Relaxed structures: BaCo2N2

The outermost plane of Co on both faces of a (101) film of BaCo2N2 was replaced by Fe, Cu or Zn. The film has 15 atoms in its cell. They relaxed, at the in-plane lattice that an earlier step gave it.

A (101) film of BaCo2N2, about 8 Å thick (on the ordered crystal's own axes), relaxed in PBEsol:
15
Lattice="6.1468 0.002 0 -2.9329 5.2376 0 0 0 19.1458" pbc="T T F"
Co 4.663 1.797 6.692
N 3.716 3.169 6.751
Ba 1.741 0.84 7.035
Co 2.484 3.999 7.59
N 4.777 0.418 7.673
N 1.738 3.219 9.014
Co 1.035 4.886 9.073
Ba -1.372 2.776 9.573
N 2.772 0.357 10.132
Co 1.718 1.828 10.072
N 0.638 1.541 11.473
Co 1.717 0.129 11.555
Ba 1.865 4.35 12.111
N -1.153 3.883 12.395
Co -0.478 2.358 12.454

A (101) film of BaCo2N2, about 8 Å thick (on the ordered crystal's own axes), relaxed in r2SCAN:
15
Lattice="6.1468 0.002 0 -2.9329 5.2376 0 0 0 19.1458" pbc="T T F"
Co 4.641 1.794 6.665
N 3.695 3.163 6.716
Ba 1.724 0.804 6.937
Co 2.452 3.992 7.559
N 4.756 0.419 7.655
N 1.735 3.207 8.996
Co 1.038 4.881 9.077
Ba -1.377 2.785 9.573
N 2.783 0.354 10.15
Co 1.721 1.823 10.069
N 0.649 1.559 11.491
Co 1.74 0.153 11.586
Ba 1.905 4.346 12.209
N -1.137 3.897 12.43
Co -0.463 2.375 12.481

A (101) film of BaCo2N2, about 8 Å thick (on the ordered crystal's own axes), with Fe for the outermost Co, spin-polarized, relaxed in PBEsol:
15
Lattice="6.1468 0.002 0 -2.9329 5.2376 0 0 0 18.7617" pbc="T T F"
Fe 4.654 1.751 6.36
N 3.719 3.107 6.611
Ba 1.742 0.843 6.908
N 4.692 0.424 7.425
Co 2.491 4.017 7.401
N 1.75 3.253 8.843
Co 0.991 4.89 8.855
Ba -1.353 2.742 9.381
N 2.736 0.365 9.919
Co 1.737 1.868 9.906
N 0.678 1.616 11.337
Co 1.698 0.133 11.361
Ba 1.862 4.351 11.853
N -1.101 3.847 12.15
Fe -0.434 2.342 12.402

A (101) film of BaCo2N2, about 8 Å thick (on the ordered crystal's own axes), with Cu for the outermost Co, spin-polarized, relaxed in PBEsol:
15
Lattice="6.1468 0.002 0 -2.9329 5.2376 0 0 0 18.7617" pbc="T T F"
Cu 4.623 1.862 6.527
N 3.925 3.467 6.583
Ba 1.653 0.674 6.855
N 4.805 0.321 7.394
Co 2.507 3.917 7.448
Co 1.03 4.915 8.83
N 1.705 3.241 8.895
Ba -1.358 2.751 9.381
N 2.77 0.397 9.866
Co 1.696 1.847 9.931
Co 1.775 0.066 11.314
N 0.707 1.467 11.367
Ba 2.053 4.338 11.906
Cu -0.512 2.427 12.234
N -1.516 3.86 12.179

A (101) film of BaCo2N2, about 8 Å thick (on the ordered crystal's own axes), with Cu for the outermost Co, spin-polarized, relaxed in r2SCAN (doubtful):
15
Lattice="6.1468 0.002 0 -2.9329 5.2376 0 0 0 18.7617" pbc="T T F"
N 3.981 3.558 6.444
Cu 4.603 1.907 6.487
Ba 1.653 0.694 6.7
N 4.788 0.341 7.345
Co 2.508 3.897 7.334
N 1.742 3.152 8.815
Co 1.056 4.9 8.807
Ba -1.354 2.743 9.381
N 2.827 0.32 9.947
Co 1.695 1.817 9.955
Co 1.791 0.056 11.428
N 0.699 1.491 11.417
Ba 2.035 4.349 12.062
Cu -0.54 2.467 12.274
N -1.623 3.86 12.317

A (101) film of BaCo2N2, about 8 Å thick (on the ordered crystal's own axes), with Zn for the outermost Co, spin-polarized, relaxed in PBEsol:
15
Lattice="6.1468 0.002 0 -2.9329 5.2376 0 0 0 18.7617" pbc="T T F"
Zn 4.632 1.823 6.208
Ba 1.648 0.65 6.919
N 3.998 3.423 6.89
N 4.92 0.392 7.46
Co 2.481 3.927 7.511
Co 1.016 4.969 8.837
N 1.602 3.287 8.905
Ba -1.319 2.68 9.381
N 2.784 0.509 9.856
Co 1.657 1.887 9.925
Co 1.78 0.095 11.251
N 0.586 1.405 11.302
Ba 2.076 4.33 11.842
N -1.516 3.775 11.871
Zn -0.484 2.398 12.554

A (101) film of BaCo2N2, about 8 Å thick (on the ordered crystal's own axes), with Zn for the outermost Co, spin-polarized, relaxed in r2SCAN (doubtful):
15
Lattice="6.1468 0.002 0 -2.9329 5.2376 0 0 0 18.7617" pbc="T T F"
Zn 4.7 1.865 6.154
Ba 1.665 0.666 6.757
N 4.049 3.479 6.778
N 4.952 0.41 7.408
Co 2.494 3.907 7.439
N 1.592 3.229 8.847
Co 1.047 4.997 8.806
Ba -1.344 2.726 9.381
N 2.839 0.487 9.915
Co 1.616 1.876 9.956
Co 1.79 0.073 11.323
N 0.554 1.387 11.354
N -1.591 3.761 11.984
Ba 2.053 4.324 12.005
Zn -0.555 2.362 12.608
